Relaxed structures: TiTe2

In TiTe2, one Ti atom in 9 was replaced by Ga or Ta. All runs used one cell of 27 atoms, in which the atoms and the lattice relaxed.

TiTe2 (P-3m1), relaxed in rev-vdW-DF2 (CP2K):
{"group": "P-3m1", "cell": {"a": 3.802, "c": 6.647}, "sites": [["Te", "2d", "1/3", "2/3", 0.7432], ["Ti", "1a", 0, 0, 0]]}

Ga substituting for Ti in TiTe2 (P-3m1), 1 in 9, relaxed in r2SCAN+D3(BJ) (our DFT code):
{"group": "R-3m", "cell": {"a": 11.429, "c": 19.543}, "sites": [["Ga", "3a", 0, 0, 0], ["Te", "18h", 0.1036, 0.5518, 0.5828], ["Te", "18h", 0.11, 0.2201, 0.2459], ["Te", "18h", 0.1108, 0.2217, 0.5805], ["Ti", "6c", 0, 0, 0.3339], ["Ti", "18f", 0, 0.3385, 0]]}

Ga substituting for Ti in TiTe2 (P-3m1), 1 in 9, relaxed in rVV10 (our DFT code):
{"group": "R-3m", "cell": {"a": 11.609, "c": 19.647}, "sites": [["Ga", "3a", 0, 0, 0], ["Te", "18h", 0.0995, 0.5498, 0.582], ["Te", "18h", 0.1097, 0.2193, 0.2448], ["Te", "18h", 0.1108, 0.2215, 0.5798], ["Ti", "6c", 0, 0, 0.3341], ["Ti", "18f", 0, 0.3399, 0]]}

Ga substituting for Ti in TiTe2 (P-3m1), 1 in 9, relaxed in vdW-DF3-opt1 (Quantum ESPRESSO):
{"group": "R-3m", "cell": {"a": 11.339, "c": 19.226}, "sites": [["Ga", "3a", 0, 0, 0], ["Te", "18h", 0.1004, 0.5502, 0.5813], ["Te", "18h", 0.1097, 0.2194, 0.2436], ["Te", "18h", 0.1108, 0.2215, 0.5788], ["Ti", "6c", 0, 0, 0.3337], ["Ti", "18f", 0, 0.3404, 0]]}

Ga substituting for Ti in TiTe2 (P-3m1), 1 in 9, relaxed in HSE06+D3(BJ) (our DFT code):
{"group": "R-3m", "cell": {"a": 11.157, "c": 18.683}, "sites": [["Ga", "3a", 0, 0, 0], ["Te", "18h", 0.104, 0.552, 0.5787], ["Te", "18h", 0.1101, 0.2202, 0.2419], ["Te", "18h", 0.111, 0.2219, 0.5765], ["Ti", "6c", 0, 0, 0.3336], ["Ti", "18f", 0, 0.3386, 0]]}

Ga substituting for Ti in TiTe2 (P-3m1), 1 in 9, relaxed in rev-vdW-DF2 (CP2K):
{"group": "R-3m", "cell": {"a": 11.531, "c": 19.73}, "sites": [["Ga", "3a", 0, 0, 0], ["Te", "18h", 0.0997, 0.5499, 0.5829], ["Te", "18h", 0.1098, 0.2197, 0.246], ["Te", "18h", 0.1107, 0.2214, 0.5809], ["Ti", "6c", 0, 0, 0.3339], ["Ti", "18f", 0, 0.3395, 0]]}

Ta substituting for Ti in TiTe2 (P-3m1), 1 in 9, relaxed in r2SCAN+D3(BJ) (our DFT code):
{"group": "R-3m", "cell": {"a": 11.297, "c": 19.852}, "sites": [["Ta", "3a", 0, 0, 0], ["Te", "18h", 0.1096, 0.5548, 0.5801], ["Te", "18h", 0.111, 0.5555, 0.2476], ["Te", "18h", 0.1111, 0.5556, 0.9143], ["Ti", "6c", 0, 0, 0.3338], ["Ti", "18f", 0, 0.3337, 0]]}

Ta substituting for Ti in TiTe2 (P-3m1), 1 in 9, relaxed in rVV10 (our DFT code):
{"group": "R-3m", "cell": {"a": 11.456, "c": 19.964}, "sites": [["Ta", "3a", 0, 0, 0], ["Te", "18h", 0.1095, 0.5547, 0.5792], ["Te", "18h", 0.111, 0.5555, 0.2468], ["Te", "18h", 0.1111, 0.2222, 0.2468], ["Ti", "6c", 0, 0, 0.3338], ["Ti", "18f", 0, 0.3336, 0]]}

Ta substituting for Ti in TiTe2 (P-3m1), 1 in 9, relaxed in vdW-DF3-opt1 (Quantum ESPRESSO):
{"group": "R-3m", "cell": {"a": 11.191, "c": 19.537}, "sites": [["Ta", "3a", 0, 0, 0], ["Te", "18h", 0.1092, 0.5546, 0.5779], ["Te", "18h", 0.111, 0.5555, 0.2457], ["Te", "18h", 0.1111, 0.5555, 0.9125], ["Ti", "6c", 0, 0, 0.3338], ["Ti", "18f", 0, 0.3332, 0]]}

Ta substituting for Ti in TiTe2 (P-3m1), 1 in 9, relaxed in HSE06+D3(BJ) (our DFT code):
{"group": "R-3m", "cell": {"a": 11.011, "c": 18.857}, "sites": [["Ta", "3a", 0, 0, 0], ["Te", "18h", 0.1089, 0.5544, 0.575], ["Te", "18h", 0.111, 0.5555, 0.243], ["Te", "18h", 0.111, 0.5555, 0.9099], ["Ti", "6c", 0, 0, 0.3338], ["Ti", "18f", 0, 0.3328, 0]]}

Ta substituting for Ti in TiTe2 (P-3m1), 1 in 9, relaxed in rev-vdW-DF2 (CP2K):
{"group": "R-3m", "cell": {"a": 11.381, "c": 20.081}, "sites": [["Ta", "3a", 0, 0, 0], ["Te", "18h", 0.1095, 0.5547, 0.5803], ["Te", "18h", 0.111, 0.5555, 0.248], ["Te", "18h", 0.111, 0.5555, 0.9147], ["Ti", "6c", 0, 0, 0.3337], ["Ti", "18f", 0, 0.3336, 0]]}
